Relaxed structures: C26H16

Hydrostatic pressure was applied to C26H16. The atoms and the lattice relaxed at each pressure.

C26H16 (P-1), relaxed in rVV10 (our DFT code) (doubtful: two programs disagree under rVV10):
{"group": "P-1", "cell": {"a": 6.31, "b": 7.49, "c": 16.224, "alpha": 97.93, "beta": 91.6, "gamma": 96.0}, "sites": [["C", "2i", 0.0008, 0.8126, 0.3551], ["C", "2i", 0.044, 0.8897, 0.8069], ["C", "2i", 0.0449, 0.302, 0.7216], ["C", "2i", 0.0603, 0.5666, 0.1389], ["C", "2i", 0.0857, 0.9336, 0.8913], ["C", "2i", 0.1063, 0.0502, 0.5079], ["C", "2i", 0.1064, 0.6796, 0.2174], ["C", "2i", 0.1505, 0.7505, 0.6691], ["C", "2i", 0.1517, 0.1661, 0.5838], ["C", "2i", 0.1891, 0.7962, 0.755], ["C", "2i", 0.2118, 0.5527, 0.0798], ["C", "2i", 0.2131, 0.9127, 0.371], ["C", "2i", 0.2572, 0.6133, 0.5315], ["C", "2i", 0.2591, 0.028, 0.4467], ["C", "2i", 0.2749, 0.8856, 0.9293], ["C", "2i", 0.2954, 0.6596, 0.618], ["C", "2i", 0.318, 0.779, 0.2333], ["C", "2i", 0.3643, 0.4766, 0.394], ["C", "2i", 0.3656, 0.8914, 0.309], ["C", "2i", 0.3834, 0.7493, 0.7935], ["C", "2i", 0.402, 0.5231, 0.4807], ["C", "2i", 0.4191, 0.6506, 0.0954], ["C", "2i", 0.4194, 0.7972, 0.8817], ["C", "2i", 0.4708, 0.7597, 0.1699], ["C", "2i", 0.4721, 0.3403, 0.2563], ["C", "2i", 0.4908, 0.6131, 0.6565], ["H", "2i", 0.0047, 0.7854, 0.6404], ["H", "2i", 0.0255, 0.993, 0.0706], ["H", "2i", 0.0978, 0.5087, 0.8729], ["H", "2i", 0.1007, 0.0744, 0.222], ["H", "2i", 0.1112, 0.6477, 0.5028], ["H", "2i", 0.1737, 0.4662, 0.0204], ["H", "2i", 0.2035, 0.3763, 0.7337], ["H", "2i", 0.2185, 0.5111, 0.3652], ["H", "2i", 0.3058, 0.9205, 0.9963], ["H", "2i", 0.3102, 0.2406, 0.5957], ["H", "2i", 0.3268, 0.3755, 0.2274], ["H", "2i", 0.3711, 0.1657, 0.8183], ["H", "2i", 0.4175, 0.1027, 0.4584], ["H", "2i", 0.4347, 0.2382, 0.0898], ["H", "2i", 0.4635, 0.3611, 0.9525], ["H", "2i", 0.4759, 0.034, 0.6792]]}

C26H16 (P-1), at 0.5 GPa, relaxed in r2SCAN+D3(BJ) (our DFT code) (doubtful: two programs disagree under rVV10):
{"group": "P-1", "cell": {"a": 6.461, "b": 7.007, "c": 15.924, "alpha": 95.62, "beta": 91.0, "gamma": 96.45}, "sites": [["C", "2i", 0.0007, 0.8086, 0.355], ["C", "2i", 0.0452, 0.3059, 0.7216], ["C", "2i", 0.0514, 0.8953, 0.8071], ["C", "2i", 0.0585, 0.5612, 0.1385], ["C", "2i", 0.0925, 0.9426, 0.8918], ["C", "2i", 0.1048, 0.6726, 0.2172], ["C", "2i", 0.1049, 0.0487, 0.5082], ["C", "2i", 0.1504, 0.1654, 0.584], ["C", "2i", 0.1559, 0.7524, 0.6691], ["C", "2i", 0.1947, 0.8029, 0.7554], ["C", "2i", 0.2083, 0.5454, 0.0791], ["C", "2i", 0.2101, 0.9053, 0.3714], ["C", "2i", 0.256, 0.0215, 0.4475], ["C", "2i", 0.2596, 0.6097, 0.5318], ["C", "2i", 0.2781, 0.8975, 0.9295], ["C", "2i", 0.2987, 0.6624, 0.6182], ["C", "2i", 0.3132, 0.7679, 0.2337], ["C", "2i", 0.3606, 0.8802, 0.3103], ["C", "2i", 0.3637, 0.4672, 0.3946], ["C", "2i", 0.3859, 0.7601, 0.7936], ["C", "2i", 0.4027, 0.52, 0.4809], ["C", "2i", 0.4124, 0.6392, 0.0954], ["C", "2i", 0.4215, 0.8098, 0.8815], ["C", "2i", 0.4638, 0.7463, 0.1709], ["C", "2i", 0.47, 0.3278, 0.2569], ["C", "2i", 0.4924, 0.6217, 0.6565], ["H", "2i", 0.011, 0.7828, 0.6408], ["H", "2i", 0.0176, 0.9836, 0.0704], ["H", "2i", 0.0917, 0.0722, 0.2218], ["H", "2i", 0.0979, 0.5111, 0.8737], ["H", "2i", 0.1141, 0.6385, 0.5035], ["H", "2i", 0.1698, 0.4598, 0.0194], ["H", "2i", 0.202, 0.3768, 0.7342], ["H", "2i", 0.2185, 0.4964, 0.3662], ["H", "2i", 0.3073, 0.2363, 0.5964], ["H", "2i", 0.3088, 0.9337, 0.9965], ["H", "2i", 0.3258, 0.3589, 0.2282], ["H", "2i", 0.38, 0.1818, 0.8166], ["H", "2i", 0.4128, 0.0927, 0.4597], ["H", "2i", 0.4344, 0.2228, 0.0902], ["H", "2i", 0.471, 0.3729, 0.9522], ["H", "2i", 0.4826, 0.0483, 0.6775]]}

C26H16 (P-1), at 0.5 GPa, relaxed in rVV10 (our DFT code) (doubtful: two programs disagree under rVV10):
{"group": "P-1", "cell": {"a": 6.503, "b": 7.057, "c": 15.955, "alpha": 95.93, "beta": 91.29, "gamma": 96.61}, "sites": [["C", "2i", 0.0012, 0.8075, 0.3541], ["C", "2i", 0.0441, 0.3076, 0.723], ["C", "2i", 0.0494, 0.8965, 0.8072], ["C", "2i", 0.0604, 0.5586, 0.1367], ["C", "2i", 0.09, 0.9449, 0.8925], ["C", "2i", 0.1049, 0.0489, 0.5086], ["C", "2i", 0.1061, 0.6706, 0.2159], ["C", "2i", 0.15, 0.1661, 0.5851], ["C", "2i", 0.1547, 0.7523, 0.669], ["C", "2i", 0.1928, 0.8039, 0.7558], ["C", "2i", 0.2106, 0.5426, 0.0775], ["C", "2i", 0.2106, 0.9048, 0.3714], ["C", "2i", 0.2562, 0.0214, 0.4481], ["C", "2i", 0.2593, 0.6084, 0.5312], ["C", "2i", 0.2752, 0.9006, 0.931], ["C", "2i", 0.2978, 0.6625, 0.6182], ["C", "2i", 0.3144, 0.7667, 0.2333], ["C", "2i", 0.3614, 0.8794, 0.3105], ["C", "2i", 0.3643, 0.4651, 0.3937], ["C", "2i", 0.3841, 0.7624, 0.7948], ["C", "2i", 0.4027, 0.5191, 0.4805], ["C", "2i", 0.4145, 0.6372, 0.0946], ["C", "2i", 0.4189, 0.8127, 0.8832], ["C", "2i", 0.4654, 0.7451, 0.1707], ["C", "2i", 0.4715, 0.3252, 0.2556], ["C", "2i", 0.4915, 0.6233, 0.6573], ["H", "2i", 0.0097, 0.7813, 0.64], ["H", "2i", 0.0202, 0.9813, 0.0698], ["H", "2i", 0.0939, 0.0721, 0.2222], ["H", "2i", 0.096, 0.5145, 0.8762], ["H", "2i", 0.1135, 0.6359, 0.5024], ["H", "2i", 0.1724, 0.4562, 0.0173], ["H", "2i", 0.2011, 0.3787, 0.7363], ["H", "2i", 0.2188, 0.4929, 0.3647], ["H", "2i", 0.3052, 0.9371, 0.9986], ["H", "2i", 0.3071, 0.2371, 0.5982], ["H", "2i", 0.3272, 0.355, 0.2262], ["H", "2i", 0.3781, 0.1829, 0.8163], ["H", "2i", 0.4131, 0.0927, 0.4611], ["H", "2i", 0.4377, 0.2197, 0.0877], ["H", "2i", 0.4687, 0.3748, 0.9529], ["H", "2i", 0.4817, 0.0489, 0.6766]]}

C26H16 (P-1), at 0.5 GPa, relaxed in LDA (CP2K):
{"group": "P-1", "cell": {"a": 6.407, "b": 6.804, "c": 15.614, "alpha": 94.86, "beta": 92.03, "gamma": 97.05}, "sites": [["C", "2i", 0.0014, 0.8044, 0.3535], ["C", "2i", 0.0446, 0.3135, 0.7239], ["C", "2i", 0.0489, 0.9006, 0.8065], ["C", "2i", 0.0604, 0.5514, 0.1356], ["C", "2i", 0.0896, 0.9482, 0.8931], ["C", "2i", 0.1054, 0.0507, 0.5089], ["C", "2i", 0.107, 0.6662, 0.2151], ["C", "2i", 0.1511, 0.1706, 0.5858], ["C", "2i", 0.1539, 0.7556, 0.6678], ["C", "2i", 0.1925, 0.8069, 0.7558], ["C", "2i", 0.2114, 0.5376, 0.0762], ["C", "2i", 0.2117, 0.9055, 0.3714], ["C", "2i", 0.2578, 0.0247, 0.4487], ["C", "2i", 0.2585, 0.6103, 0.5298], ["C", "2i", 0.2746, 0.9011, 0.9331], ["C", "2i", 0.2976, 0.6644, 0.6178], ["C", "2i", 0.316, 0.7664, 0.2329], ["C", "2i", 0.3636, 0.8817, 0.3108], ["C", "2i", 0.3636, 0.4659, 0.3919], ["C", "2i", 0.3836, 0.7633, 0.7963], ["C", "2i", 0.4026, 0.5199, 0.4797], ["C", "2i", 0.4162, 0.6365, 0.0938], ["C", "2i", 0.4186, 0.812, 0.8856], ["C", "2i", 0.468, 0.7465, 0.1707], ["C", "2i", 0.471, 0.3256, 0.2535], ["C", "2i", 0.4915, 0.6236, 0.6584], ["H", "2i", 0.0065, 0.786, 0.6372], ["H", "2i", 0.0222, 0.9759, 0.0693], ["H", "2i", 0.0965, 0.0659, 0.2246], ["H", "2i", 0.0986, 0.5267, 0.8775], ["H", "2i", 0.1103, 0.6389, 0.4993], ["H", "2i", 0.1711, 0.4493, 0.0147], ["H", "2i", 0.2046, 0.3885, 0.7379], ["H", "2i", 0.2157, 0.4951, 0.3613], ["H", "2i", 0.306, 0.9359, 0.0024], ["H", "2i", 0.3112, 0.2452, 0.5997], ["H", "2i", 0.3248, 0.3574, 0.2225], ["H", "2i", 0.3728, 0.177, 0.8156], ["H", "2i", 0.4179, 0.0998, 0.4624], ["H", "2i", 0.436, 0.2235, 0.084], ["H", "2i", 0.465, 0.3742, 0.9543], ["H", "2i", 0.4766, 0.0424, 0.6757]]}

C26H16 (P-1), at 1 GPa, relaxed in r2SCAN+D3(BJ) (our DFT code) (doubtful: two programs disagree under rVV10):
{"group": "P-1", "cell": {"a": 6.384, "b": 6.94, "c": 15.864, "alpha": 95.25, "beta": 90.89, "gamma": 96.43}, "sites": [["C", "2i", 0.0006, 0.1914, 0.6454], ["C", "2i", 0.0476, 0.3059, 0.722], ["C", "2i", 0.0482, 0.8957, 0.8086], ["C", "2i", 0.0565, 0.5615, 0.1376], ["C", "2i", 0.0902, 0.9428, 0.8934], ["C", "2i", 0.1039, 0.6725, 0.2164], ["C", "2i", 0.1062, 0.0488, 0.508], ["C", "2i", 0.1529, 0.1656, 0.5839], ["C", "2i", 0.1531, 0.7531, 0.6702], ["C", "2i", 0.1928, 0.8029, 0.7567], ["C", "2i", 0.208, 0.5451, 0.078], ["C", "2i", 0.2114, 0.9055, 0.3707], ["C", "2i", 0.2572, 0.6105, 0.5323], ["C", "2i", 0.2586, 0.0217, 0.4468], ["C", "2i", 0.2786, 0.8976, 0.9309], ["C", "2i", 0.2973, 0.6627, 0.6189], ["C", "2i", 0.3148, 0.7679, 0.2326], ["C", "2i", 0.3614, 0.468, 0.3946], ["C", "2i", 0.3634, 0.8803, 0.3092], ["C", "2i", 0.387, 0.7599, 0.7945], ["C", "2i", 0.4014, 0.5204, 0.481], ["C", "2i", 0.4148, 0.6389, 0.094], ["C", "2i", 0.4236, 0.8096, 0.8825], ["C", "2i", 0.4671, 0.7462, 0.1695], ["C", "2i", 0.4676, 0.3285, 0.2564], ["C", "2i", 0.4936, 0.6213, 0.6569], ["H", "2i", 0.0064, 0.7839, 0.642], ["H", "2i", 0.0209, 0.9829, 0.0686], ["H", "2i", 0.0968, 0.0714, 0.2201], ["H", "2i", 0.1021, 0.5105, 0.8744], ["H", "2i", 0.1098, 0.64, 0.5043], ["H", "2i", 0.1688, 0.4592, 0.0182], ["H", "2i", 0.2065, 0.3767, 0.7343], ["H", "2i", 0.2144, 0.498, 0.3664], ["H", "2i", 0.3104, 0.9339, 0.998], ["H", "2i", 0.3118, 0.2365, 0.5959], ["H", "2i", 0.3216, 0.3603, 0.2279], ["H", "2i", 0.3748, 0.182, 0.8182], ["H", "2i", 0.4173, 0.093, 0.4587], ["H", "2i", 0.4301, 0.223, 0.0895], ["H", "2i", 0.4674, 0.3732, 0.9539], ["H", "2i", 0.4779, 0.0482, 0.6789]]}

C26H16 (P-1), at 1 GPa, relaxed in rVV10 (VASP) (doubtful: two programs disagree under rVV10):
{"group": "P-1", "cell": {"a": 6.39, "b": 6.969, "c": 15.891, "alpha": 95.37, "beta": 91.19, "gamma": 96.55}, "sites": [["C", "2i", 0.0004, 0.1923, 0.6462], ["C", "2i", 0.0451, 0.8965, 0.8092], ["C", "2i", 0.0475, 0.3072, 0.7233], ["C", "2i", 0.0574, 0.5596, 0.1357], ["C", "2i", 0.0873, 0.9445, 0.8946], ["C", "2i", 0.1049, 0.6713, 0.215], ["C", "2i", 0.1068, 0.0491, 0.5083], ["C", "2i", 0.151, 0.753, 0.6704], ["C", "2i", 0.1536, 0.1664, 0.5847], ["C", "2i", 0.1907, 0.8037, 0.7574], ["C", "2i", 0.2101, 0.5431, 0.0761], ["C", "2i", 0.2128, 0.9054, 0.3705], ["C", "2i", 0.2558, 0.61, 0.532], ["C", "2i", 0.26, 0.0221, 0.4472], ["C", "2i", 0.2764, 0.8996, 0.9327], ["C", "2i", 0.2961, 0.6629, 0.6192], ["C", "2i", 0.317, 0.7673, 0.2318], ["C", "2i", 0.3607, 0.4671, 0.3937], ["C", "2i", 0.3657, 0.8802, 0.3091], ["C", "2i", 0.3858, 0.7612, 0.7959], ["C", "2i", 0.4009, 0.5201, 0.4807], ["C", "2i", 0.4178, 0.6376, 0.0928], ["C", "2i", 0.4224, 0.8113, 0.8845], ["C", "2i", 0.4678, 0.3272, 0.255], ["C", "2i", 0.4702, 0.7455, 0.1689], ["C", "2i", 0.4933, 0.622, 0.6578], ["H", "2i", 0.0032, 0.783, 0.6418], ["H", "2i", 0.0244, 0.981, 0.0675], ["H", "2i", 0.101, 0.0714, 0.2199], ["H", "2i", 0.1021, 0.513, 0.8769], ["H", "2i", 0.1073, 0.6387, 0.5036], ["H", "2i", 0.1707, 0.4566, 0.016], ["H", "2i", 0.2073, 0.3783, 0.7362], ["H", "2i", 0.2126, 0.4962, 0.3651], ["H", "2i", 0.3081, 0.936, 0.0003], ["H", "2i", 0.3134, 0.2376, 0.5974], ["H", "2i", 0.3209, 0.3581, 0.226], ["H", "2i", 0.3705, 0.1826, 0.8184], ["H", "2i", 0.4198, 0.0936, 0.4597], ["H", "2i", 0.4307, 0.2212, 0.0868], ["H", "2i", 0.4634, 0.3743, 0.955], ["H", "2i", 0.4746, 0.0481, 0.6784]]}

C26H16 (P-1), at 1 GPa, relaxed in LDA (CP2K):
{"group": "P-1", "cell": {"a": 6.338, "b": 6.753, "c": 15.568, "alpha": 94.56, "beta": 92.02, "gamma": 97.07}, "sites": [["C", "2i", 0.0003, 0.8045, 0.3532], ["C", "2i", 0.0463, 0.901, 0.8076], ["C", "2i", 0.0467, 0.3136, 0.7243], ["C", "2i", 0.0586, 0.5514, 0.1349], ["C", "2i", 0.088, 0.9483, 0.8944], ["C", "2i", 0.1062, 0.6663, 0.2144], ["C", "2i", 0.1064, 0.051, 0.5088], ["C", "2i", 0.1515, 0.7561, 0.6685], ["C", "2i", 0.1533, 0.171, 0.5857], ["C", "2i", 0.1911, 0.807, 0.7567], ["C", "2i", 0.2112, 0.5373, 0.0753], ["C", "2i", 0.2129, 0.9059, 0.3708], ["C", "2i", 0.2566, 0.6112, 0.5301], ["C", "2i", 0.2601, 0.0253, 0.4482], ["C", "2i", 0.2751, 0.9008, 0.9342], ["C", "2i", 0.2965, 0.6649, 0.6183], ["C", "2i", 0.3175, 0.7665, 0.2321], ["C", "2i", 0.3617, 0.4669, 0.3919], ["C", "2i", 0.366, 0.8823, 0.3099], ["C", "2i", 0.3845, 0.7631, 0.797], ["C", "2i", 0.4017, 0.5203, 0.4798], ["C", "2i", 0.4182, 0.6361, 0.0927], ["C", "2i", 0.4206, 0.8117, 0.8865], ["C", "2i", 0.4689, 0.3261, 0.2531], ["C", "2i", 0.4708, 0.7467, 0.1696], ["C", "2i", 0.4924, 0.6233, 0.6587], ["H", "2i", 0.0024, 0.787, 0.638], ["H", "2i", 0.0248, 0.9756, 0.0679], ["H", "2i", 0.1009, 0.0654, 0.2234], ["H", "2i", 0.1024, 0.5265, 0.8781], ["H", "2i", 0.1067, 0.6406, 0.4998], ["H", "2i", 0.1703, 0.4485, 0.0139], ["H", "2i", 0.2085, 0.3887, 0.738], ["H", "2i", 0.2122, 0.4968, 0.3614], ["H", "2i", 0.3074, 0.9356, 0.0036], ["H", "2i", 0.3152, 0.2459, 0.5993], ["H", "2i", 0.3209, 0.3585, 0.2221], ["H", "2i", 0.3681, 0.1766, 0.8168], ["H", "2i", 0.422, 0.1006, 0.4616], ["H", "2i", 0.4318, 0.2235, 0.0834], ["H", "2i", 0.4618, 0.3746, 0.9555], ["H", "2i", 0.4723, 0.0417, 0.6767]]}

C26H16 (P-1), at 1.5 GPa, relaxed in r2SCAN+D3(BJ) (our DFT code) (doubtful: two programs disagree under rVV10):
{"group": "P-1", "cell": {"a": 6.328, "b": 6.88, "c": 15.808, "alpha": 94.96, "beta": 90.86, "gamma": 96.45}, "sites": [["C", "2i", 0.0015, 0.1919, 0.6456], ["C", "2i", 0.0459, 0.8965, 0.8095], ["C", "2i", 0.0495, 0.3062, 0.7224], ["C", "2i", 0.0548, 0.561, 0.1367], ["C", "2i", 0.0886, 0.9438, 0.8945], ["C", "2i", 0.1031, 0.6723, 0.2157], ["C", "2i", 0.1072, 0.049, 0.5079], ["C", "2i", 0.1511, 0.7535, 0.6709], ["C", "2i", 0.1549, 0.1658, 0.5839], ["C", "2i", 0.1917, 0.8034, 0.7575], ["C", "2i", 0.2078, 0.5445, 0.0769], ["C", "2i", 0.2124, 0.9055, 0.3701], ["C", "2i", 0.2553, 0.6109, 0.5326], ["C", "2i", 0.2605, 0.0218, 0.4464], ["C", "2i", 0.2788, 0.8984, 0.9319], ["C", "2i", 0.2964, 0.6631, 0.6194], ["C", "2i", 0.316, 0.7672, 0.2318], ["C", "2i", 0.3595, 0.4682, 0.3945], ["C", "2i", 0.3654, 0.88, 0.3085], ["C", "2i", 0.3875, 0.7602, 0.7952], ["C", "2i", 0.4005, 0.5206, 0.4811], ["C", "2i", 0.4165, 0.6381, 0.0929], ["C", "2i", 0.4251, 0.8101, 0.8834], ["C", "2i", 0.4659, 0.3284, 0.2559], ["C", "2i", 0.4693, 0.7457, 0.1685], ["C", "2i", 0.4944, 0.6212, 0.6572], ["H", "2i", 0.0029, 0.7846, 0.6428], ["H", "2i", 0.0231, 0.9813, 0.0674], ["H", "2i", 0.1005, 0.0704, 0.2191], ["H", "2i", 0.1053, 0.5109, 0.8752], ["H", "2i", 0.1065, 0.6408, 0.5047], ["H", "2i", 0.1679, 0.4582, 0.0171], ["H", "2i", 0.2099, 0.3772, 0.7345], ["H", "2i", 0.2111, 0.4985, 0.3664], ["H", "2i", 0.3115, 0.9349, 0.9991], ["H", "2i", 0.3152, 0.2368, 0.5958], ["H", "2i", 0.3185, 0.3604, 0.2275], ["H", "2i", 0.371, 0.1823, 0.8193], ["H", "2i", 0.4208, 0.0931, 0.4582], ["H", "2i", 0.4269, 0.2223, 0.0887], ["H", "2i", 0.4647, 0.374, 0.9551], ["H", "2i", 0.4743, 0.0485, 0.6797]]}

C26H16 (P-1), at 1.5 GPa, relaxed in rVV10 (VASP) (doubtful: two programs disagree under rVV10):
{"group": "P-1", "cell": {"a": 6.336, "b": 6.917, "c": 15.852, "alpha": 95.07, "beta": 91.14, "gamma": 96.55}, "sites": [["C", "2i", 0.0014, 0.192, 0.6464], ["C", "2i", 0.0429, 0.8966, 0.8101], ["C", "2i", 0.0495, 0.3068, 0.7236], ["C", "2i", 0.0554, 0.56, 0.1351], ["C", "2i", 0.0859, 0.9446, 0.8955], ["C", "2i", 0.1038, 0.6717, 0.2144], ["C", "2i", 0.1077, 0.0492, 0.5082], ["C", "2i", 0.149, 0.7532, 0.671], ["C", "2i", 0.1555, 0.1664, 0.5847], ["C", "2i", 0.1896, 0.8037, 0.7581], ["C", "2i", 0.2095, 0.5431, 0.0754], ["C", "2i", 0.2136, 0.9057, 0.37], ["C", "2i", 0.254, 0.6104, 0.5324], ["C", "2i", 0.2618, 0.0224, 0.4468], ["C", "2i", 0.2768, 0.8996, 0.9335], ["C", "2i", 0.2951, 0.663, 0.6196], ["C", "2i", 0.3179, 0.7675, 0.2311], ["C", "2i", 0.359, 0.4677, 0.3938], ["C", "2i", 0.3674, 0.8805, 0.3083], ["C", "2i", 0.3865, 0.7609, 0.7965], ["C", "2i", 0.4001, 0.5204, 0.4808], ["C", "2i", 0.4192, 0.6374, 0.0919], ["C", "2i", 0.4241, 0.8112, 0.885], ["C", "2i", 0.4662, 0.3277, 0.2547], ["C", "2i", 0.4723, 0.7456, 0.168], ["C", "2i", 0.4941, 0.6216, 0.658], ["H", "2i", 0.0002, 0.2165, 0.3574], ["H", "2i", 0.0266, 0.9804, 0.0665], ["H", "2i", 0.1041, 0.6396, 0.5041], ["H", "2i", 0.1047, 0.0712, 0.2189], ["H", "2i", 0.1056, 0.5123, 0.8774], ["H", "2i", 0.1696, 0.4562, 0.0153], ["H", "2i", 0.2095, 0.4973, 0.3653], ["H", "2i", 0.2108, 0.3779, 0.7363], ["H", "2i", 0.3095, 0.9363, 0.001], ["H", "2i", 0.3168, 0.2375, 0.5971], ["H", "2i", 0.3178, 0.359, 0.2259], ["H", "2i", 0.3669, 0.1825, 0.8195], ["H", "2i", 0.4231, 0.0938, 0.459], ["H", "2i", 0.4274, 0.2211, 0.0865], ["H", "2i", 0.4611, 0.3746, 0.956], ["H", "2i", 0.4713, 0.0479, 0.6794]]}

C26H16 (P-1), at 1.5 GPa, relaxed in LDA (CP2K):
{"group": "P-1", "cell": {"a": 6.321, "b": 6.699, "c": 15.497, "alpha": 94.43, "beta": 92.18, "gamma": 97.19}, "sites": [["C", "2i", 0.0004, 0.8032, 0.3528], ["C", "2i", 0.0444, 0.9028, 0.8078], ["C", "2i", 0.0468, 0.3153, 0.725], ["C", "2i", 0.0591, 0.5491, 0.1338], ["C", "2i", 0.0864, 0.9512, 0.8949], ["C", "2i", 0.1068, 0.6644, 0.2137], ["C", "2i", 0.1068, 0.0513, 0.509], ["C", "2i", 0.1501, 0.7568, 0.6685], ["C", "2i", 0.1538, 0.1719, 0.5863], ["C", "2i", 0.1897, 0.8083, 0.757], ["C", "2i", 0.2124, 0.535, 0.0743], ["C", "2i", 0.2136, 0.9053, 0.3708], ["C", "2i", 0.2555, 0.611, 0.5298], ["C", "2i", 0.261, 0.0253, 0.4485], ["C", "2i", 0.2737, 0.9033, 0.9353], ["C", "2i", 0.2956, 0.6653, 0.6184], ["C", "2i", 0.3188, 0.7652, 0.2318], ["C", "2i", 0.3612, 0.4657, 0.3913], ["C", "2i", 0.3674, 0.8815, 0.31], ["C", "2i", 0.3836, 0.7647, 0.7978], ["C", "2i", 0.4012, 0.52, 0.4795], ["C", "2i", 0.4196, 0.8137, 0.8876], ["C", "2i", 0.4202, 0.6345, 0.0922], ["C", "2i", 0.4692, 0.3245, 0.2522], ["C", "2i", 0.4727, 0.7455, 0.1694], ["C", "2i", 0.4922, 0.6243, 0.6593], ["H", "2i", 0.0003, 0.7871, 0.6376], ["H", "2i", 0.0264, 0.9714, 0.0676], ["H", "2i", 0.1024, 0.5294, 0.8796], ["H", "2i", 0.1033, 0.064, 0.2235], ["H", "2i", 0.1049, 0.6396, 0.4991], ["H", "2i", 0.1713, 0.4455, 0.0126], ["H", "2i", 0.2092, 0.3908, 0.7393], ["H", "2i", 0.211, 0.4949, 0.3604], ["H", "2i", 0.3063, 0.9382, 0.0049], ["H", "2i", 0.3164, 0.247, 0.6003], ["H", "2i", 0.3206, 0.3563, 0.2209], ["H", "2i", 0.3655, 0.1777, 0.8166], ["H", "2i", 0.4235, 0.1009, 0.4623], ["H", "2i", 0.4327, 0.2223, 0.0818], ["H", "2i", 0.459, 0.3758, 0.9558], ["H", "2i", 0.4703, 0.0422, 0.6762]]}

C26H16 (P-1), at 2 GPa, relaxed in vdW-DF2 (VASP):
{"group": "P-1", "cell": {"a": 6.407, "b": 7.079, "c": 15.979, "alpha": 96.01, "beta": 90.83, "gamma": 96.31}, "sites": [["C", "2i", 0.0001, 0.1899, 0.6463], ["C", "2i", 0.0449, 0.894, 0.8101], ["C", "2i", 0.0467, 0.3035, 0.7236], ["C", "2i", 0.0585, 0.5641, 0.1353], ["C", "2i", 0.0868, 0.9427, 0.895], ["C", "2i", 0.1051, 0.6748, 0.2147], ["C", "2i", 0.1065, 0.0483, 0.5082], ["C", "2i", 0.1511, 0.751, 0.6714], ["C", "2i", 0.1527, 0.1641, 0.5847], ["C", "2i", 0.1904, 0.8016, 0.7579], ["C", "2i", 0.2111, 0.5466, 0.0759], ["C", "2i", 0.2127, 0.906, 0.3702], ["C", "2i", 0.2563, 0.6092, 0.5329], ["C", "2i", 0.2592, 0.0213, 0.4468], ["C", "2i", 0.2759, 0.8989, 0.9325], ["C", "2i", 0.2962, 0.6617, 0.6197], ["C", "2i", 0.3169, 0.7691, 0.2314], ["C", "2i", 0.3614, 0.4676, 0.3943], ["C", "2i", 0.3649, 0.8806, 0.3084], ["C", "2i", 0.3853, 0.7595, 0.7958], ["C", "2i", 0.4012, 0.5203, 0.481], ["C", "2i", 0.4183, 0.6395, 0.0925], ["C", "2i", 0.4217, 0.8109, 0.8841], ["C", "2i", 0.4687, 0.3284, 0.2554], ["C", "2i", 0.4698, 0.7466, 0.1682], ["C", "2i", 0.493, 0.6206, 0.6576], ["H", "2i", 0.0048, 0.7806, 0.6435], ["H", "2i", 0.024, 0.9834, 0.0672], ["H", "2i", 0.0993, 0.5066, 0.8773], ["H", "2i", 0.1001, 0.0747, 0.2181], ["H", "2i", 0.1094, 0.6377, 0.5051], ["H", "2i", 0.1733, 0.4609, 0.0163], ["H", "2i", 0.2047, 0.373, 0.7362], ["H", "2i", 0.2147, 0.4963, 0.3665], ["H", "2i", 0.3068, 0.9364, 0.9993], ["H", "2i", 0.3109, 0.2336, 0.597], ["H", "2i", 0.3229, 0.3586, 0.2272], ["H", "2i", 0.3724, 0.1836, 0.8193], ["H", "2i", 0.4173, 0.091, 0.459], ["H", "2i", 0.4327, 0.2202, 0.0876], ["H", "2i", 0.4637, 0.373, 0.9549], ["H", "2i", 0.477, 0.0496, 0.6793]]}

C26H16 (P-1), at 2 GPa, relaxed in LDA (CP2K):
{"group": "P-1", "cell": {"a": 6.259, "b": 6.655, "c": 15.48, "alpha": 94.09, "beta": 91.99, "gamma": 97.12}, "sites": [["C", "2i", 0.0008, 0.1961, 0.6473], ["C", "2i", 0.0423, 0.9022, 0.809], ["C", "2i", 0.0492, 0.3143, 0.725], ["C", "2i", 0.0564, 0.5507, 0.1335], ["C", "2i", 0.0854, 0.9503, 0.896], ["C", "2i", 0.1053, 0.6654, 0.2133], ["C", "2i", 0.1079, 0.0511, 0.5088], ["C", "2i", 0.1483, 0.7568, 0.6695], ["C", "2i", 0.1561, 0.1715, 0.5859], ["C", "2i", 0.1888, 0.8078, 0.7579], ["C", "2i", 0.2111, 0.5361, 0.0738], ["C", "2i", 0.2147, 0.9054, 0.3703], ["C", "2i", 0.2535, 0.6117, 0.5305], ["C", "2i", 0.2631, 0.0253, 0.4478], ["C", "2i", 0.2752, 0.9025, 0.9358], ["C", "2i", 0.2947, 0.6652, 0.6189], ["C", "2i", 0.3196, 0.7654, 0.231], ["C", "2i", 0.3591, 0.4668, 0.3917], ["C", "2i", 0.3695, 0.8815, 0.3091], ["C", "2i", 0.3851, 0.7639, 0.7981], ["C", "2i", 0.4002, 0.5204, 0.4798], ["C", "2i", 0.4212, 0.6346, 0.0912], ["C", "2i", 0.4224, 0.813, 0.8877], ["C", "2i", 0.4667, 0.3256, 0.2523], ["C", "2i", 0.4748, 0.7453, 0.1683], ["C", "2i", 0.4935, 0.6236, 0.6593], ["H", "2i", 0.0031, 0.2123, 0.3609], ["H", "2i", 0.0282, 0.9721, 0.0663], ["H", "2i", 0.1013, 0.641, 0.5003], ["H", "2i", 0.1071, 0.5268, 0.8796], ["H", "2i", 0.1072, 0.0644, 0.2219], ["H", "2i", 0.1692, 0.4469, 0.0121], ["H", "2i", 0.2073, 0.4967, 0.3613], ["H", "2i", 0.2134, 0.3893, 0.7387], ["H", "2i", 0.3091, 0.938, 0.0053], ["H", "2i", 0.3163, 0.3579, 0.2214], ["H", "2i", 0.3205, 0.2462, 0.5994], ["H", "2i", 0.3618, 0.1783, 0.8181], ["H", "2i", 0.4273, 0.1004, 0.4611], ["H", "2i", 0.4275, 0.2223, 0.0822], ["H", "2i", 0.4571, 0.3759, 0.9571], ["H", "2i", 0.4666, 0.0426, 0.6776]]}
